Relaxed structures: BiTeS

Films of BiTeS with (001) faces were cut to different thicknesses. Each has the bulk's composition, and bare surfaces. Indices refer to the conventional cell of the ordered crystal (C2/m). The in-plane lattice was held at the bulk's, and all atoms relaxed.

The (001) surface of BiTeS (C2/m), 5.6 Å film, relaxed in PBEsol (GPAW):
6
Lattice="7.6874 -0.0042 0 -1.1793 4.0958 0 0 0 15.7664" pbc="T T F"
Te 6.922 1.993 6.585
Bi 4.116 3.403 6.627
S 2.82 0.812 6.65
Bi 2.756 0.793 9.14
S 4.051 3.384 9.116
Te -0.05 2.203 9.181

The (001) surface of BiTeS (C2/m), 11.3 Å film, relaxed in PBEsol (GPAW):
12
Lattice="7.6874 -0.0042 0 -1.1793 4.0958 0 0 0 21.3981" pbc="T T F"
Te 6.545 1.884 6.526
Bi 3.75 3.297 6.632
S 2.51 0.723 6.699
Te -0.309 2.129 9.126
Bi 2.453 0.706 9.237
S 3.72 3.289 9.155
S 3.515 1.012 12.243
Bi 4.782 3.594 12.161
Te -0.144 2.176 12.272
S 4.725 3.578 14.699
Bi 3.485 1.003 14.767
Te 0.69 2.416 14.873

The (001) surface of BiTeS (C2/m), 16.9 Å film, relaxed in PBEsol (GPAW):
18
Lattice="7.6874 -0.0042 0 -1.1793 4.0958 0 0 0 27.0298" pbc="T T F"
Te 6.531 1.881 6.456
Bi 3.743 3.295 6.633
S 2.497 0.719 6.678
Te -0.368 2.112 9.09
Bi 2.396 0.69 9.216
S 3.691 3.28 9.171
Te -0.491 2.076 12.19
Bi 4.426 3.492 12.163
S 3.197 0.921 12.275
Te 0.401 2.333 14.84
S 4.4 3.485 14.755
Bi 3.171 0.913 14.867
Bi 5.202 3.715 17.813
S 3.906 1.125 17.859
Te 0.278 2.298 17.94
Bi 3.854 1.11 20.397
S 5.1 3.686 20.352
Te 1.066 2.525 20.574

The (001) surface of BiTeS (C2/m), 22.5 Å film, relaxed in PBEsol (GPAW):
24
Lattice="7.6874 -0.0042 0 -1.1793 4.0958 0 0 0 32.6615" pbc="T T F"
Te 6.72 1.935 6.409
Bi 3.934 3.35 6.647
S 2.691 0.775 6.661
Te -0.209 2.158 9.057
Bi 2.553 0.735 9.203
S 3.869 3.332 9.195
Te -0.482 2.079 12.127
Bi 4.428 3.493 12.179
S 3.199 0.921 12.26
Te 0.33 2.313 14.818
S 4.36 3.473 14.803
Bi 3.106 0.894 14.869
Te -0.057 2.201 17.844
Bi 4.855 3.616 17.792
S 3.601 1.037 17.858
S 4.762 3.589 20.401
Bi 3.532 1.017 20.483
Te 0.755 2.435 20.535
S 4.091 1.178 23.466
Bi 5.407 3.775 23.459
Te 0.482 2.356 23.604
Bi 4.026 1.159 26.015
S 5.27 3.735 26.001
Te 1.24 2.575 26.253
